Relaxed structures: LiCN

Films of LiCN were cut with (010), (100) or (110) faces. Each has the bulk's composition, and bare surfaces. The in-plane lattice was held at the bulk's, and all atoms relaxed.

LiCN (Pnma), relaxed in HSE06:
{"group": "Pnma", "cell": {"a": 8.593, "b": 3.685, "c": 6.797}, "sites": [["C", "4c", 0.2013, 0.75, 0.7534], ["Li", "4c", 0.1236, 0.25, 0.0338], ["N", "4c", 0.1038, 0.75, 0.8724]]}

LiCN (Pnma), relaxed in PBEsol:
{"group": "Pnma", "cell": {"a": 8.624, "b": 3.653, "c": 6.705}, "sites": [["C", "4c", 0.1991, 0.75, 0.7474], ["Li", "4c", 0.124, 0.25, 0.0299], ["N", "4c", 0.0994, 0.75, 0.8668]]}

LiCN (Pnma), relaxed in r2SCAN:
{"group": "Pnma", "cell": {"a": 8.684, "b": 3.656, "c": 6.646}, "sites": [["C", "4c", 0.1958, 0.75, 0.7428], ["Li", "4c", 0.124, 0.25, 0.0269], ["N", "4c", 0.0969, 0.75, 0.8619]]}

The (010) surface of LiCN (Pnma), 9.1 Å film, relaxed in HSE06:
30
Lattice="6.7517 0 0 0 8.6172 0 0 0 20.2987" pbc="T T F"
C 1.666 2.65 6.447
C 1.71 6.958 6.447
N 2.427 3.523 6.518
N 0.949 7.831 6.518
Li 0.378 1.059 6.653
Li 2.998 5.368 6.653
N 5.867 0.868 8.31
C 5.049 1.696 8.279
Li 3.565 3.211 8.264
N 4.261 5.177 8.31
C 5.079 6.005 8.279
Li 6.563 7.52 8.264
Li 0.216 1.019 10.149
C 1.702 2.539 10.149
N 2.501 3.385 10.149
Li 3.16 5.328 10.149
C 1.674 6.848 10.149
N 0.874 7.694 10.149
N 5.867 0.868 11.989
C 5.049 1.696 12.019
Li 3.565 3.211 12.035
N 4.261 5.177 11.989
C 5.079 6.005 12.019
Li 6.563 7.52 12.035
Li 0.378 1.059 13.646
Li 2.998 5.368 13.646
N 2.427 3.523 13.781
N 0.949 7.831 13.781
C 1.666 2.65 13.852
C 1.71 6.958 13.852

The (010) surface of LiCN (Pnma), 9.1 Å film, relaxed in PBEsol:
30
Lattice="6.7152 0 0 0 8.6178 0 0 0 20.2987" pbc="T T F"
C 1.637 2.659 6.487
N 2.403 3.542 6.544
C 1.72 6.967 6.487
N 0.955 7.851 6.544
Li 0.351 1.069 6.679
Li 3.007 5.378 6.679
N 5.809 0.837 8.331
C 4.995 1.683 8.306
Li 3.528 3.204 8.285
N 4.263 5.146 8.331
C 5.078 5.992 8.306
Li 6.545 7.513 8.285
Li 0.198 1.02 10.149
C 1.665 2.546 10.149
N 2.463 3.406 10.149
Li 3.159 5.329 10.149
C 1.693 6.854 10.149
N 0.894 7.715 10.149
N 5.809 0.837 11.968
C 4.995 1.683 11.993
Li 3.528 3.204 12.013
N 4.263 5.146 11.968
C 5.078 5.992 11.993
Li 6.545 7.513 12.013
Li 0.351 1.069 13.62
Li 3.007 5.378 13.62
C 1.637 2.659 13.811
N 2.403 3.542 13.755
C 1.72 6.967 13.811
N 0.955 7.851 13.755

The (010) surface of LiCN (Pnma), 9.1 Å film, relaxed in r2SCAN:
30
Lattice="6.5957 0 0 0 8.6943 0 0 0 20.2987" pbc="T T F"
C 1.556 2.723 6.472
N 2.308 3.608 6.53
C 1.742 7.07 6.472
N 0.989 7.955 6.53
Li 0.314 1.08 6.659
Li 2.984 5.428 6.659
N 5.66 0.801 8.324
C 4.86 1.65 8.294
Li 3.431 3.227 8.277
N 4.233 5.148 8.324
C 5.034 5.997 8.294
Li 6.463 7.574 8.277
Li 0.162 1.018 10.149
C 1.59 2.596 10.149
N 2.375 3.461 10.149
Li 3.136 5.365 10.149
C 1.707 6.943 10.149
N 0.923 7.808 10.149
N 5.66 0.801 11.975
C 4.86 1.65 12.004
Li 3.431 3.227 12.022
N 4.233 5.148 11.975
C 5.034 5.997 12.004
Li 6.463 7.574 12.022
Li 0.314 1.08 13.64
Li 2.984 5.428 13.64
C 1.556 2.723 13.827
N 2.308 3.608 13.769
C 1.742 7.07 13.827
N 0.989 7.955 13.769

The (110) surface of LiCN (Pnma), 10.1 Å film, relaxed in HSE06:
36
Lattice="9.3743 0 0 0 6.7517 0 0 0 22.7406" pbc="T T F"
C 6.899 5.307 6.712
N 7.997 5.629 6.918
Li 5.017 4.397 7.033
N 5.438 2.634 7.695
Li 0.397 5.999 7.671
C 6.031 1.685 8.002
C 2.209 4.976 8.064
N 3.171 4.436 8.437
Li 7.325 0.157 8.469
N 9.262 0.743 9.067
C 0.585 1.625 9.37
Li 4.707 3.481 9.432
Li 1.945 3.161 10.023
C 6.076 4.994 10.023
N 6.863 5.818 10.26
N 3.645 2.448 10.913
Li 8.629 6.577 10.942
C 4.406 1.637 11.258
C 0.689 5.115 11.482
Li 5.84 0.175 11.799
N 1.45 4.304 11.827
N 7.606 0.934 12.48
C 8.393 1.758 12.717
Li 3.15 3.591 12.717
Li 0.387 3.271 13.309
C 4.509 5.127 13.371
N 5.207 6.009 13.674
N 1.924 2.315 14.304
Li 7.144 6.595 14.271
C 2.886 1.776 14.676
C 8.438 5.067 14.739
N 9.031 4.118 15.046
Li 4.698 0.753 15.069
Li 0.077 2.355 15.708
N 6.472 1.123 15.823
C 7.57 1.444 16.028

The (110) surface of LiCN (Pnma), 10.1 Å film, relaxed in PBEsol:
36
Lattice="9.3589 0 0 0 6.7152 0 0 0 22.7406" pbc="T T F"
C 6.871 5.31 6.766
N 7.989 5.612 6.954
Li 4.988 4.432 7.105
N 5.42 2.644 7.704
Li 0.395 5.979 7.72
C 6.004 1.686 8.038
C 2.201 4.966 8.133
Li 7.301 0.167 8.5
N 3.183 4.432 8.491
N 9.226 0.767 9.089
C 0.57 1.657 9.398
Li 4.708 3.443 9.463
Li 1.936 3.18 10.03
C 6.072 4.953 10.031
N 6.875 5.775 10.271
N 3.611 2.411 10.907
Li 8.622 6.565 10.952
C 4.387 1.601 11.256
C 0.7 5.115 11.485
Li 5.823 0.15 11.789
N 1.475 4.305 11.834
N 7.57 0.94 12.47
C 8.374 1.762 12.71
Li 3.151 3.535 12.711
Li 0.378 3.272 13.277
C 4.517 5.059 13.342
N 5.219 5.948 13.651
Li 7.145 6.548 14.24
N 1.903 2.283 14.25
C 2.886 1.749 14.607
C 8.442 5.029 14.703
Li 4.692 0.736 15.02
N 9.026 4.071 15.037
Li 0.099 2.283 15.636
N 6.457 1.103 15.787
C 7.574 1.405 15.974

The (110) surface of LiCN (Pnma), 10.1 Å film, relaxed in r2SCAN:
36
Lattice="9.4334 0 0 0 6.5957 0 0 0 22.7406" pbc="T T F"
C 6.933 5.174 6.728
N 8.04 5.472 6.94
Li 5.004 4.331 7.031
N 5.377 2.53 7.654
Li 0.382 5.894 7.685
C 5.984 1.606 8.017
C 2.229 4.922 8.109
Li 7.342 0.131 8.503
N 3.203 4.399 8.483
N 9.255 0.79 9.07
C 0.535 1.665 9.37
Li 4.721 3.361 9.439
Li 1.948 3.155 10.024
C 6.149 4.808 10.055
N 6.956 5.618 10.288
N 3.612 2.331 10.886
Li 8.688 6.473 10.951
C 4.386 1.53 11.235
C 0.741 5.066 11.505
Li 5.872 0.123 11.79
N 1.515 4.265 11.855
N 7.604 0.977 12.453
C 8.411 1.788 12.686
Li 3.179 3.441 12.717
Li 0.406 3.235 13.302
C 4.592 4.931 13.371
N 5.305 5.806 13.671
Li 7.218 6.465 14.237
N 1.924 2.197 14.258
C 2.898 1.674 14.632
C 8.577 4.99 14.723
Li 4.745 0.701 15.056
N 9.183 4.066 15.086
Li 0.123 2.265 15.709
N 6.52 1.124 15.8
C 7.627 1.422 16.012
